Relaxed structures: ZrNbN2

Biaxial strain was applied to ZrNbN2 in the (110) plane. Positive strain is tensile. Indices refer to the conventional cell of the ordered crystal (P4/mmm). On the cubic axes of the simpler crystal in which Zr and Nb aren't told apart, (110) is of the type {100}. The atoms and the rest of the lattice relaxed, so that the only stress is the imposed one.

ZrNbN2 (P4/mmm), unstable to distortion according to a learned potential, relaxed in PBE (VASP):
{"group": "P4/mmm", "cell": {"a": 3.184, "c": 4.515}, "sites": [["N", "1a", 0, 0, 0], ["N", "1d", 0.5, 0.5, 0.5], ["Nb", "1c", 0.5, 0.5, 0], ["Zr", "1b", 0, 0, 0.5]]}

ZrNbN2 (P4/mmm), -1.2% biaxial strain in the (110) plane, relaxed in PBE (VASP):
{"group": "Cmmm", "cell": {"a": 4.449, "b": 4.53, "c": 4.461}, "sites": [["N", "2a", 0, 0, 0], ["N", "2c", 0, 0.5, 0.5], ["Nb", "2b", 0, 0.5, 0], ["Zr", "2d", 0, 0, 0.5]]}

ZrNbN2 (P4/mmm), -2.4% biaxial strain in the (110) plane, relaxed in PBE (VASP):
{"group": "Cmmm", "cell": {"a": 4.395, "b": 4.552, "c": 4.407}, "sites": [["N", "2a", 0, 0, 0], ["N", "2c", 0, 0.5, 0.5], ["Nb", "2b", 0, 0.5, 0], ["Zr", "2d", 0, 0, 0.5]]}

ZrNbN2 (P4/mmm), -3.6% biaxial strain in the (110) plane, relaxed in PBE (VASP):
{"group": "Cmmm", "cell": {"a": 4.341, "b": 4.575, "c": 4.353}, "sites": [["N", "2a", 0, 0, 0], ["N", "2c", 0, 0.5, 0.5], ["Nb", "2b", 0, 0.5, 0], ["Zr", "2d", 0, 0, 0.5]]}

ZrNbN2 (P4/mmm), -3.6% biaxial strain in the (110) plane, relaxed in r2SCAN (VASP):
{"group": "Cmmm", "cell": {"a": 4.333, "b": 4.568, "c": 4.347}, "sites": [["N", "2a", 0, 0, 0], ["N", "2c", 0, 0.5, 0.5], ["Nb", "2b", 0, 0.5, 0], ["Zr", "2d", 0, 0, 0.5]]}

ZrNbN2 (P4/mmm), -3.6% biaxial strain in the (110) plane, other dimensions held, relaxed in PBE (VASP):
{"group": "Cmmm", "cell": {"a": 4.341, "b": 4.503, "c": 4.353}, "sites": [["N", "2a", 0, 0, 0], ["N", "2c", 0, 0.5, 0.5], ["Nb", "2b", 0, 0.5, 0], ["Zr", "2d", 0, 0, 0.5]]}
